Relaxed structures: Nb2Cr3Si

The amount of Ta in Nb2Cr3Si was varied, by putting it in place of one Nb atom in cells of 36 and 12 atoms. In each cell the atoms and the lattice relaxed.

Nb2Cr3Si (P63/mmc), relaxed in BEEF-vdW (VASP):
{"group": "P6_3/mmc", "cell": {"a": 4.855, "c": 8.141}, "sites": [["Cr", "6h", 0.1717, 0.3434, 0.75], ["Nb", "4f", "1/3", "2/3", 0.0643], ["Si", "2a", 0, 0, 0]]}

Nb2Cr3Si (P63/mmc), relaxed in rSCAN (VASP):
{"group": "P6_3/mmc", "cell": {"a": 4.825, "c": 8.134}, "sites": [["Cr", "6h", 0.1727, 0.3453, 0.75], ["Nb", "4f", "1/3", "2/3", 0.0647], ["Si", "2a", 0, 0, 0]]}

Ta substituting for Nb in Nb2Cr3Si (P63/mmc), 8.33% Ta, relaxed in r2SCAN (our DFT code):
{"group": "P31m", "cell": {"a": 8.367, "c": 8.119}, "sites": [["Cr", "3c", 0, 0.4947, 0.75], ["Cr", "3c", 0, 0.8387, 0.2495], ["Cr", "6d", 0.1612, 0.333, 0.7503], ["Cr", "6d", 0.172, 0.6667, 0.25], ["Nb", "1a", 0, 0, 0.5647], ["Nb", "2b", "1/3", "2/3", 0.5648], ["Nb", "2b", "1/3", "2/3", 0.9353], ["Nb", "3c", 0, 0.3332, 0.0646], ["Nb", "3c", 0, 0.3334, 0.4354], ["Si", "3c", 0, 0.6668, 0.4999], ["Si", "3c", 0, 0.6668, 0], ["Ta", "1a", 0, 0, 0.9351]]}

Ta substituting for Nb in Nb2Cr3Si (P63/mmc), 8.33% Ta, relaxed in PBEsol (our DFT code):
{"group": "P31m", "cell": {"a": 8.321, "c": 8.067}, "sites": [["Cr", "3c", 0, 0.4946, 0.25], ["Cr", "3c", 0, 0.8387, 0.7504], ["Cr", "6d", 0.1612, 0.333, 0.2497], ["Cr", "6d", 0.172, 0.6667, 0.75], ["Nb", "1a", 0, 0, 0.4355], ["Nb", "2b", "1/3", "2/3", 0.0646], ["Nb", "2b", "1/3", "2/3", 0.4352], ["Nb", "3c", 0, 0.3332, 0.9354], ["Nb", "3c", 0, 0.3335, 0.5646], ["Si", "3c", 0, 0.6666, 0], ["Si", "3c", 0, 0.6668, 0.5001], ["Ta", "1a", 0, 0, 0.0651]]}

Ta substituting for Nb in Nb2Cr3Si (P63/mmc), 8.33% Ta, relaxed in BEEF-vdW (VASP):
{"group": "P31m", "cell": {"a": 8.41, "c": 8.136}, "sites": [["Cr", "3c", 0, 0.4949, 0.25], ["Cr", "3c", 0, 0.8384, 0.7504], ["Cr", "6d", 0.1615, 0.3331, 0.2497], ["Cr", "6d", 0.1718, 0.6667, 0.75], ["Nb", "1a", 0, 0, 0.4357], ["Nb", "2b", "1/3", "2/3", 0.0643], ["Nb", "2b", "1/3", "2/3", 0.4355], ["Nb", "3c", 0, 0.3332, 0.9357], ["Nb", "3c", 0, 0.3335, 0.5643], ["Si", "3c", 0, 0.6666, 0], ["Si", "3c", 0, 0.6668, 0.5001], ["Ta", "1a", 0, 0, 0.0648]]}

Ta substituting for Nb in Nb2Cr3Si (P63/mmc), 8.33% Ta, relaxed in HSE06 (our DFT code):
{"group": "P31m", "cell": {"a": 8.326, "c": 8.077}, "sites": [["Cr", "3c", 0, 0.4939, 0.25], ["Cr", "3c", 0, 0.8395, 0.7504], ["Cr", "6d", 0.1606, 0.3331, 0.2498], ["Cr", "6d", 0.1728, 0.6667, 0.75], ["Nb", "1a", 0, 0, 0.4353], ["Nb", "2b", "1/3", "2/3", 0.0648], ["Nb", "2b", "1/3", "2/3", 0.4352], ["Nb", "3c", 0, 0.3335, 0.9352], ["Nb", "3c", 0, 0.3335, 0.5647], ["Si", "3c", 0, 0.6665, 0], ["Si", "3c", 0, 0.6667, 0.5001], ["Ta", "1a", 0, 0, 0.065]]}

Ta substituting for Nb in Nb2Cr3Si (P63/mmc), 25% Ta, relaxed in r2SCAN (our DFT code):
12
Lattice="4.8312 0 0 -2.4156 4.1839 0 0 0 8.1066" pbc="T T T"
Si 0 0 0.001
Ta 0 2.789 0.526
Cr 1.246 0.719 2.022
Cr 3.585 0.719 2.022
Cr 2.416 2.745 2.022
Nb 0 2.789 3.527
Si 0 0 4.055
Nb 2.416 1.395 4.575
Cr 0 1.44 6.084
Cr -1.168 3.464 6.084
Cr 1.168 3.464 6.084
Nb 2.416 1.395 7.584

Ta substituting for Nb in Nb2Cr3Si (P63/mmc), 25% Ta, relaxed in PBEsol (our DFT code):
12
Lattice="4.8052 0 0 -2.4026 4.1614 0 0 0 8.0564" pbc="T T T"
Si 0 0 0
Ta 0 2.774 0.524
Cr 1.239 0.715 2.01
Cr 3.566 0.715 2.01
Cr 2.403 2.73 2.01
Nb 0 2.774 3.506
Si 0 0 4.03
Nb 2.403 1.387 4.547
Cr 0 1.432 6.046
Cr -1.162 3.445 6.046
Cr 1.162 3.445 6.046
Nb 2.403 1.387 7.537

Ta substituting for Nb in Nb2Cr3Si (P63/mmc), 25% Ta, relaxed in BEEF-vdW (VASP):
12
Lattice="4.8571 0 0 -2.4285 4.2064 0 0 0 8.1257" pbc="T T T"
Si 0 0 0
Ta 0 2.804 0.525
Cr 1.251 0.722 2.027
Cr 3.606 0.722 2.027
Cr 2.429 2.762 2.027
Nb 0 2.804 3.539
Si 0 0 4.064
Nb 2.429 1.402 4.584
Cr 0 1.445 6.098
Cr -1.177 3.484 6.098
Cr 1.177 3.484 6.098
Nb 2.429 1.402 7.604

Ta substituting for Nb in Nb2Cr3Si (P63/mmc), 25% Ta, relaxed in rSCAN (VASP):
12
Lattice="4.8244 0 0 -2.4122 4.178 0 0 0 8.1133" pbc="T T T"
Si 0 0 0.001
Ta 0 2.785 0.528
Cr 1.249 0.721 2.022
Cr 3.575 0.721 2.022
Cr 2.412 2.736 2.022
Nb 0 2.785 3.528
Si 0 0 4.059
Nb 2.412 1.393 4.579
Cr 0 1.444 6.09
Cr -1.161 3.456 6.09
Cr 1.161 3.456 6.09
Nb 2.412 1.393 7.591

Ta substituting for Nb in Nb2Cr3Si (P63/mmc), 25% Ta, relaxed in HSE06 (our DFT code):
12
Lattice="4.8085 0 0 -2.4042 4.1643 0 0 0 8.0696" pbc="T T T"
Si 0 0 0
Ta 0 2.776 0.524
Cr 1.246 0.719 2.014
Cr 3.563 0.719 2.014
Cr 2.404 2.726 2.014
Nb 0 2.776 3.512
Si 0 0 4.037
Nb 2.404 1.388 4.554
Cr 0 1.44 6.055
Cr -1.158 3.444 6.055
Cr 1.158 3.444 6.055
Nb 2.404 1.388 7.547
